Trigonal KRhAu3C6N6 from first principles

KRhAu3C6N6 was built from KCoAu3C6N6 (P312) by replacing Co by Rh.

r2SCAN: meta-GGA DFT (VASP), gave the structure
PBEsol: plane-wave DFT (VASP), relaxed for itself
vdW-DF2: plane-wave DFT (VASP), relaxed for itself

Computing times, on virtual CPUs of a shared Intel Xeon server
Method | k-points | One run
r2SCAN (VASP) | 5×5×4 | 5.8 min on 16 CPUs
PBEsol (VASP) | 5×5×4 | 2.6 min on 8 CPUs
vdW-DF2 (VASP) | 5×5×4 | 3.3 min on 16 CPUs
HSEsol (VASP) | 3×3×2 | 16 min on 16 CPUs
One run is the wall time to compute the 17-atom cell from scratch, at fixed geometry with those k-points, plus any analysis of its bands, orbitals and charges, which differs between methods.

r2SCAN tends to overstate a metal's moments. The formation energy's elemental references include diamond-cubic C. vdW-DF2 is the second nonlocal van der Waals functional, made for molecules. The density of states is a broadened average over interpolated bands, and can be 20% or more from the value at the Fermi level itself. The spins were started parallel, and another order may lie lower.

The crystal is trigonal, P312 (No. 149), with a = 6.751 Å, c = 7.806 Å. Its sites are C 6l (0.3396, 0.3286, 0.287); N 6l (0.0877, 0.6660, 0.163); K 1a (0, 0, 0); Rh 1c (1/3, 2/3, 0); Au 3k (0.3419, 0.1710, 1/2).

In r2SCAN it is unstable against its elements.

Method | Formation energy (eV/atom) | Spin moment per atom (μB) | Volume per atom (Å³) | Density of states within 0.4 eV of E_F (states/eV per atom)
r2SCAN | 0.162 | 0.06 | 18.12 | 0.17
PBEsol | 0.273 | 0.05 | 17.40 | 0.28
vdW-DF2 | −0.021 | 0.06 | 19.94 | 0.17

It has no band gap in r2SCAN, and the states at the Fermi level are mainly Rh d. The hybrid HSE06 in the program VASP has no result, as it failed a test of convergence. The machine-learned potential MACE-MPA-0 has no result, as it relaxes the crystal to another structure.